Relaxed structures from a DFT study of Cl on Se's site in WSe2 (P63/mmc)

They can include metastable forms and reference structures, such as a clean host or a free molecule. Learned potentials proposed many of the starting structures, and made any amorphous part.

A periodic cell (ClSe35W18, charge -1), relaxed in HSE06:
54
Lattice="9.9001 0 0 4.95 8.5737 0 0 0 13.1509" pbc="T T T"
Se 1.658 0.948 1.643
Se 4.958 0.947 1.644
Se 8.257 0.947 1.642
Se 3.311 3.808 1.642
Se 6.61 3.806 1.644
Se 9.909 3.808 1.643
Se 4.957 6.661 1.644
Se 8.26 6.662 1.644
Se 11.559 6.663 1.643
W 3.303 1.898 3.295
W 6.604 1.895 3.294
W 9.901 1.898 3.293
W 4.954 4.752 3.297
W 8.255 4.754 3.296
W 11.557 4.754 3.294
W 6.603 7.61 3.294
W 9.904 7.61 3.296
W 13.204 7.611 3.294
Se 1.656 0.948 4.945
Se 4.957 0.948 4.946
Se 8.256 0.946 4.942
Se 3.309 3.803 4.95
Se 6.611 3.803 4.95
Se 9.911 3.809 4.943
Se 4.958 6.664 4.948
Se 8.257 6.664 4.947
Se 11.56 6.663 4.948
Cl 9.596 2.07 7.911
Se 6.578 1.895 8.233
Se 4.954 4.75 8.231
Se 11.578 4.726 8.221
Se 8.261 4.77 8.227
Se 9.9 7.622 8.214
Se 13.252 7.611 8.217
Se 3.233 1.869 8.255
Se 6.605 7.692 8.28
W 8.369 1.003 9.809
W 9.929 3.667 9.815
W 11.563 6.683 9.843
W 4.946 0.936 9.884
W 3.333 3.769 9.888
W 6.616 3.808 9.864
W 4.996 6.655 9.889
W 8.282 6.675 9.889
W 1.678 0.943 10.046
Se 6.668 1.873 11.479
Se 4.972 4.743 11.534
Se 8.325 4.711 11.479
Se 11.536 4.737 11.475
Se 9.938 7.601 11.524
Se 13.222 7.642 11.482
Se 3.357 1.893 11.594
Se 9.906 1.882 11.587
Se 6.637 7.558 11.586

A periodic cell (ClSe35W18, charge +1), relaxed in DD-RSH-CAM:
54
Lattice="9.9001 0 0 4.95 8.5737 0 0 0 13.1509" pbc="T T T"
Se 1.655 0.951 1.632
Se 4.953 0.951 1.634
Se 8.252 0.951 1.632
Se 3.303 3.809 1.633
Se 6.603 3.809 1.633
Se 9.903 3.811 1.632
Se 4.953 6.667 1.633
Se 8.254 6.667 1.634
Se 11.553 6.667 1.634
W 3.298 1.899 3.287
W 6.598 1.899 3.287
W 9.898 1.899 3.283
W 4.948 4.756 3.287
W 8.248 4.756 3.287
W 11.548 4.756 3.287
W 6.598 7.615 3.287
W 9.898 7.614 3.288
W 13.198 7.615 3.287
Se 1.651 0.952 4.939
Se 4.954 0.951 4.941
Se 8.256 0.952 4.939
Se 3.303 3.809 4.94
Se 6.604 3.808 4.941
Se 9.904 3.806 4.939
Se 4.954 6.667 4.941
Se 8.253 6.666 4.941
Se 11.554 6.666 4.941
Se 3.292 1.902 8.198
Se 6.604 1.902 8.198
Se 4.95 4.76 8.211
Se 8.252 4.754 8.191
Se 11.546 4.753 8.196
Se 6.596 7.622 8.192
Se 9.899 7.617 8.188
Se 13.202 7.621 8.197
Cl 9.897 1.899 8.331
W 4.953 0.955 9.845
W 8.253 6.668 9.845
W 11.555 6.667 9.845
W 1.658 0.948 9.865
W 8.247 0.948 9.864
W 3.291 3.805 9.859
W 6.62 3.806 9.858
W 9.902 3.816 9.864
W 4.957 6.686 9.858
Se 3.297 1.891 11.515
Se 6.599 1.89 11.513
Se 9.897 1.899 11.518
Se 4.952 4.761 11.506
Se 8.261 4.765 11.516
Se 11.539 4.762 11.515
Se 6.612 7.622 11.516
Se 9.899 7.616 11.502
Se 13.189 7.621 11.513

A periodic cell (ClSe35W18, net moment 1 μB), relaxed in DD-RSH-CAM:
54
Lattice="9.9001 0 0 4.95 8.5737 0 0 0 13.1509" pbc="T T T"
Se 1.655 0.95 1.632
Se 4.954 0.951 1.633
Se 8.254 0.95 1.632
Se 3.304 3.81 1.634
Se 6.604 3.81 1.634
Se 9.905 3.81 1.632
Se 4.954 6.667 1.634
Se 8.255 6.667 1.635
Se 11.554 6.667 1.634
W 3.297 1.897 3.287
W 6.597 1.898 3.287
W 9.898 1.897 3.284
W 4.947 4.755 3.288
W 8.248 4.754 3.288
W 11.548 4.756 3.288
W 6.597 7.613 3.288
W 9.898 7.613 3.288
W 13.198 7.613 3.288
Se 1.653 0.952 4.94
Se 4.954 0.952 4.941
Se 8.256 0.952 4.939
Se 3.304 3.807 4.942
Se 6.604 3.808 4.942
Se 9.905 3.807 4.94
Se 4.954 6.667 4.942
Se 8.255 6.667 4.941
Se 11.554 6.667 4.942
Se 3.28 1.903 8.206
Se 6.584 1.907 8.178
Se 4.956 4.757 8.211
Se 8.244 4.756 8.188
Se 11.552 4.766 8.195
Se 6.604 7.615 8.2
Se 9.89 7.623 8.202
Se 13.201 7.626 8.211
Cl 9.866 1.928 8.275
W 4.953 0.968 9.85
W 11.552 6.674 9.844
W 1.716 0.907 9.905
W 8.196 0.978 9.861
W 3.298 3.825 9.854
W 6.62 3.796 9.854
W 9.903 3.831 9.851
W 4.965 6.667 9.857
W 8.25 6.659 9.855
Se 3.311 1.907 11.527
Se 6.588 1.894 11.531
Se 9.909 1.884 11.491
Se 4.957 4.756 11.504
Se 8.265 4.752 11.511
Se 11.54 4.767 11.505
Se 6.612 7.581 11.534
Se 9.897 7.619 11.501
Se 13.195 7.622 11.499

A periodic cell (ClSe35W18, charge -1, net moment 2 μB), relaxed in DD-RSH-CAM:
54
Lattice="9.9001 0 0 4.95 8.5737 0 0 0 13.1509" pbc="T T T"
Se 1.655 0.95 1.629
Se 4.953 0.949 1.633
Se 8.252 0.95 1.625
Se 3.3 3.81 1.629
Se 6.604 3.808 1.634
Se 9.904 3.81 1.633
Se 4.952 6.667 1.635
Se 8.252 6.668 1.632
Se 11.554 6.666 1.632
W 3.296 1.903 3.285
W 6.603 1.895 3.287
W 9.895 1.894 3.283
W 4.943 4.751 3.288
W 8.247 4.76 3.288
W 11.55 4.756 3.289
W 6.599 7.615 3.288
W 9.897 7.611 3.288
W 13.197 7.622 3.287
Se 1.654 0.954 4.94
Se 4.953 0.951 4.942
Se 8.255 0.953 4.945
Se 3.301 3.808 4.945
Se 6.605 3.807 4.941
Se 9.903 3.806 4.942
Se 4.952 6.666 4.941
Se 8.252 6.668 4.944
Se 11.556 6.668 4.945
Se 3.299 1.895 8.205
Se 6.619 1.888 8.204
Se 11.544 4.745 8.214
Se 4.959 4.77 8.226
Se 8.22 4.776 8.155
Se 6.596 7.602 8.17
Se 9.896 7.61 8.208
Se 13.19 7.613 8.174
Cl 9.914 1.909 8.275
W 4.96 0.957 9.849
W 1.702 0.88 9.873
W 8.238 0.894 9.87
W 3.316 3.799 9.855
W 6.643 3.81 9.858
W 9.831 3.923 9.881
W 4.946 6.714 9.858
W 8.229 6.652 9.85
W 11.568 6.663 9.85
Se 3.308 1.897 11.513
Se 6.612 1.887 11.514
Se 9.913 1.926 11.472
Se 4.96 4.769 11.492
Se 11.556 4.754 11.51
Se 6.612 7.603 11.538
Se 9.898 7.614 11.498
Se 13.181 7.614 11.539
Se 8.222 4.797 11.554

A periodic cell (ClSe35W18, net moment 1 μB), relaxed in DD-RSH-CAM:
54
Lattice="9.9001 0 0 4.95 8.5737 0 0 0 13.1509" pbc="T T T"
Se 8.253 0.95 1.632
Se 1.655 0.951 1.632
Se 4.954 0.95 1.634
Se 3.303 3.808 1.634
Se 6.604 3.808 1.635
Se 9.903 3.81 1.633
Se 4.954 6.666 1.634
Se 8.254 6.668 1.635
Se 11.553 6.666 1.636
W 3.298 1.898 3.287
W 6.599 1.896 3.288
W 9.897 1.897 3.283
W 4.947 4.755 3.288
W 8.248 4.756 3.288
W 11.547 4.754 3.289
W 6.598 7.614 3.287
W 9.898 7.614 3.289
W 13.199 7.614 3.288
Se 1.652 0.953 4.939
Se 4.954 0.951 4.942
Se 8.257 0.951 4.94
Se 3.304 3.808 4.941
Se 6.604 3.807 4.941
Se 9.903 3.806 4.94
Se 4.955 6.666 4.941
Se 8.254 6.667 4.942
Se 11.555 6.666 4.942
Se 3.296 1.898 8.202
Se 6.625 1.892 8.228
Se 11.556 4.75 8.183
Se 4.949 4.756 8.213
Se 8.249 4.782 8.194
Se 6.587 7.624 8.197
Se 9.911 7.622 8.2
Se 13.203 7.574 8.152
Cl 9.891 1.918 8.31
W 4.956 0.958 9.85
W 8.256 6.682 9.847
W 11.577 6.653 9.845
W 8.24 0.813 9.879
W 1.648 0.957 9.855
W 3.292 3.802 9.858
W 6.622 3.841 9.857
W 9.919 3.892 9.874
W 4.938 6.679 9.856
Se 3.288 1.887 11.508
Se 6.611 1.903 11.5
Se 9.859 1.917 11.485
Se 4.952 4.758 11.503
Se 8.243 4.794 11.519
Se 11.552 4.762 11.532
Se 6.6 7.634 11.503
Se 9.907 7.62 11.497
Se 13.184 7.57 11.559

A periodic cell (ClSe35W18, charge -1), relaxed in DD-RSH-CAM:
54
Lattice="9.9001 0 0 4.95 8.5737 0 0 0 13.1509" pbc="T T T"
Se 1.658 0.948 1.639
Se 4.958 0.948 1.64
Se 8.257 0.947 1.638
Se 3.312 3.808 1.638
Se 6.61 3.806 1.64
Se 9.91 3.808 1.639
Se 4.957 6.661 1.64
Se 8.26 6.662 1.64
Se 11.56 6.663 1.639
W 3.303 1.898 3.295
W 6.604 1.895 3.294
W 9.9 1.898 3.293
W 4.954 4.752 3.298
W 8.255 4.754 3.296
W 11.557 4.753 3.294
W 6.603 7.61 3.294
W 9.904 7.61 3.296
W 13.204 7.612 3.294
Se 1.656 0.949 4.949
Se 8.256 0.946 4.947
Se 9.911 3.809 4.947
Se 4.957 0.948 4.95
Se 3.309 3.804 4.954
Se 6.611 3.803 4.954
Se 4.958 6.665 4.952
Se 8.258 6.664 4.951
Se 11.56 6.663 4.952
Cl 9.599 2.068 7.915
Se 3.234 1.869 8.249
Se 6.578 1.895 8.229
Se 4.954 4.749 8.227
Se 11.578 4.726 8.216
Se 8.261 4.769 8.222
Se 9.899 7.622 8.209
Se 13.252 7.611 8.213
Se 6.605 7.691 8.275
W 8.367 1.002 9.81
W 9.929 3.669 9.816
W 11.562 6.683 9.842
W 4.946 0.937 9.884
W 3.332 3.77 9.887
W 6.617 3.808 9.864
W 4.995 6.655 9.888
W 8.282 6.674 9.888
W 1.679 0.942 10.043
Se 6.668 1.873 11.483
Se 4.971 4.743 11.537
Se 8.325 4.711 11.483
Se 11.535 4.737 11.479
Se 9.938 7.601 11.527
Se 13.221 7.641 11.486
Se 3.356 1.893 11.597
Se 9.906 1.881 11.589
Se 6.637 7.559 11.589
